Relaxed structures: CaAg2GaS4

Films of CaAg2GaS4 with (100) faces were cut to different thicknesses. Each has the bulk's composition, and bare surfaces. Indices refer to the conventional cell of the ordered crystal (I-42m). The in-plane lattice was held at the bulk's, and all atoms relaxed.

The (100) surface of CaAg2GaS4 (I-42m), 6.8 Å film, relaxed in r2SCAN:
16
Lattice="6.8616 0 0 0 7.0996 0 0 0 19.0081" pbc="T T F"
S 2.236 1.572 6.489
S 4.626 5.528 6.489
Ga 3.431 0 7.578
Ag 0.243 1.406 7.814
Ag 6.618 5.693 7.814
Ca 3.431 3.55 8.099
S 4.945 1.192 8.915
S 1.916 5.908 8.915
S 1.515 2.358 10.093
S 5.347 4.742 10.093
Ca 0 0 10.909
Ag 3.674 2.144 11.194
Ag 3.188 4.956 11.194
Ga 0 3.55 11.43
S 5.667 1.978 12.519
S 1.195 5.122 12.519

The (100) surface of CaAg2GaS4 (I-42m), 6.8 Å film, relaxed in PBEsol:
16
Lattice="6.7773 0 0 0 7.0094 0 0 0 19.0081" pbc="T T F"
S 2.188 1.567 6.495
S 4.589 5.442 6.495
Ga 3.389 0 7.579
Ag 0.263 1.393 7.874
Ag 6.515 5.616 7.874
Ca 3.389 3.505 8.1
S 4.894 1.183 8.933
S 1.884 5.826 8.933
S 1.505 2.322 10.075
S 5.272 4.688 10.075
Ca 0 0 10.908
Ag 3.651 2.112 11.134
Ag 3.126 4.898 11.134
Ga 0 3.505 11.429
S 5.577 1.938 12.513
S 1.2 5.072 12.513

The (100) surface of CaAg2GaS4 (I-42m), 10.2 Å film, relaxed in r2SCAN:
24
Lattice="6.8616 0 0 0 7.0996 0 0 0 22.3971" pbc="T T F"
S 2.19 1.514 6.501
S 4.672 5.586 6.501
Ga 3.431 0 7.636
Ag 0.154 1.404 7.795
Ag 6.707 5.696 7.795
Ca 3.431 3.55 8.049
S 4.873 1.241 8.992
S 1.989 5.858 8.992
S 1.364 2.256 9.934
S 5.498 4.844 9.934
Ca 0 0 11.199
Ag 3.431 2.004 11.199
Ga 0 3.55 11.199
Ag 3.431 5.096 11.199
S 5.498 2.256 12.464
S 1.364 4.844 12.464
S 1.989 1.241 13.405
S 4.873 5.858 13.405
Ca 3.431 3.55 14.348
Ag 6.707 1.404 14.602
Ag 0.154 5.696 14.602
Ga 3.431 0 14.761
S 4.672 1.514 15.896
S 2.19 5.586 15.896

The (100) surface of CaAg2GaS4 (I-42m), 10.2 Å film, relaxed in PBEsol:
24
Lattice="6.7773 0 0 0 7.0094 0 0 0 22.3971" pbc="T T F"
S 2.146 1.506 6.539
S 4.631 5.503 6.539
Ga 3.389 0 7.68
Ag 0.154 1.386 7.846
Ag 6.623 5.624 7.846
Ca 3.389 3.505 8.093
S 4.828 1.232 9.045
S 1.949 5.778 9.045
S 1.363 2.218 9.931
S 5.415 4.792 9.931
Ca 0 0 11.199
Ag 3.389 2.001 11.199
Ga 0 3.505 11.199
Ag 3.389 5.008 11.199
S 5.415 2.218 12.466
S 1.363 4.792 12.466
S 1.949 1.232 13.352
S 4.828 5.778 13.352
Ca 3.389 3.505 14.304
Ag 6.623 1.386 14.551
Ag 0.154 5.624 14.551
Ga 3.389 0 14.717
S 4.631 1.506 15.858
S 2.146 5.503 15.858

The (100) surface of CaAg2GaS4 (I-42m), 13.6 Å film, relaxed in r2SCAN:
32
Lattice="6.8616 0 0 0 7.0996 0 0 0 25.786" pbc="T T F"
S 2.208 1.519 6.436
S 4.653 5.58 6.436
Ga 3.431 0 7.561
Ag 0.182 1.429 7.752
Ag 6.68 5.671 7.752
Ca 3.431 3.55 7.989
S 4.884 1.229 8.944
S 1.977 5.871 8.944
S 1.471 2.36 9.938
S 5.39 4.739 9.938
Ca 0 0 10.82
Ag 3.598 1.906 11.152
Ga 0 3.55 11.233
Ag 3.264 5.194 11.152
S 5.723 1.999 12.467
S 1.139 5.101 12.467
S 2.292 1.551 13.319
S 4.569 5.549 13.319
Ga 3.431 0 14.553
Ag 0.167 1.644 14.634
Ag 6.695 5.455 14.634
Ca 3.431 3.55 14.966
S 4.902 1.189 15.848
S 1.96 5.91 15.848
S 1.454 2.321 16.842
S 5.408 4.778 16.842
Ca 0 0 17.797
Ag 3.613 2.121 18.034
Ag 3.249 4.979 18.034
Ga 0 3.55 18.225
S 5.639 2.031 19.35
S 1.223 5.069 19.35

The (100) surface of CaAg2GaS4 (I-42m), 13.6 Å film, relaxed in PBEsol:
32
Lattice="6.7773 0 0 0 7.0094 0 0 0 25.786" pbc="T T F"
S 2.157 1.508 6.5
S 4.62 5.501 6.5
Ga 3.389 0 7.626
Ag 0.193 1.408 7.856
Ag 6.584 5.601 7.856
Ca 3.389 3.505 8.044
S 4.836 1.224 9.014
S 1.941 5.786 9.014
S 1.457 2.321 9.969
S 5.32 4.688 9.969
Ca 0 0 10.9
Ag 3.56 1.903 11.156
Ag 3.218 5.106 11.156
Ga 0 3.505 11.283
S 5.62 1.973 12.517
S 1.158 5.036 12.517
S 2.231 1.532 13.269
S 4.546 5.478 13.269
Ga 3.389 0 14.503
Ag 0.171 1.601 14.63
Ag 6.606 5.408 14.63
Ca 3.389 3.505 14.886
S 4.845 1.183 15.817
S 1.932 5.826 15.817
S 1.448 2.281 16.772
S 5.329 4.728 16.772
Ca 0 0 17.742
Ag 3.582 2.097 17.93
Ag 3.196 4.913 17.93
Ga 0 3.505 18.16
S 5.546 1.997 19.286
S 1.232 5.013 19.286

The (100) surface of CaAg2GaS4 (I-42m), 16.9 Å film, relaxed in r2SCAN:
40
Lattice="6.8616 0 0 0 7.0996 0 0 0 29.1749" pbc="T T F"
S 2.212 1.528 6.441
S 4.65 5.571 6.441
Ga 3.431 0 7.56
Ag 0.181 1.41 7.745
Ag 6.681 5.689 7.745
Ca 3.431 3.55 8.006
S 4.889 1.219 8.94
S 1.973 5.88 8.94
S 1.419 2.333 9.92
S 5.442 4.767 9.92
Ca 0 0 10.931
Ag 3.525 1.848 11.128
Ag 3.337 5.252 11.128
Ga 0 3.55 11.22
S 5.616 2.095 12.469
S 1.246 5.004 12.469
S 2.147 1.379 13.28
S 4.714 5.72 13.28
Ga 3.431 0 14.587
Ag 0 1.641 14.587
Ca 3.431 3.55 14.587
Ag 0 5.459 14.587
S 4.714 1.379 15.895
S 2.147 5.72 15.895
S 1.246 2.095 16.706
S 5.616 5.004 16.706
Ag 3.337 1.848 18.047
Ga 0 3.55 17.955
Ag 3.525 5.252 18.047
Ca 0 0 18.244
S 5.442 2.333 19.255
S 1.419 4.767 19.255
S 1.973 1.219 20.235
S 4.889 5.88 20.235
Ca 3.431 3.55 21.169
Ag 6.681 1.41 21.43
Ag 0.181 5.689 21.43
Ga 3.431 0 21.615
S 4.65 1.528 22.734
S 2.212 5.571 22.734

The (100) surface of CaAg2GaS4 (I-42m), 16.9 Å film, relaxed in PBEsol:
40
Lattice="6.7773 0 0 0 7.0094 0 0 0 29.1749" pbc="T T F"
S 2.162 1.519 6.518
S 4.615 5.49 6.518
Ga 3.389 0 7.64
Ag 0.189 1.392 7.856
Ag 6.589 5.617 7.856
Ca 3.389 3.505 8.079
S 4.841 1.214 9.026
S 1.936 5.795 9.026
S 1.412 2.296 9.966
S 5.365 4.714 9.966
Ca 0 0 11.002
Ag 3.485 1.855 11.16
Ag 3.292 5.154 11.16
Ga 0 3.505 11.282
S 5.519 2.058 12.522
S 1.259 4.951 12.522
S 2.103 1.371 13.269
S 4.674 5.638 13.269
Ga 3.389 0 14.587
Ag 0 1.587 14.587
Ca 3.389 3.505 14.587
Ag 0 5.422 14.587
S 4.674 1.371 15.906
S 2.103 5.638 15.906
S 1.259 2.058 16.653
S 5.519 4.951 16.653
Ga 0 3.505 17.893
Ag 3.292 1.855 18.015
Ag 3.485 5.154 18.015
Ca 0 0 18.173
S 5.365 2.296 19.209
S 1.412 4.714 19.209
S 1.936 1.214 20.149
S 4.841 5.795 20.149
Ca 3.389 3.505 21.096
Ag 6.589 1.392 21.319
Ag 0.189 5.617 21.319
Ga 3.389 0 21.535
S 4.615 1.519 22.657
S 2.162 5.49 22.657
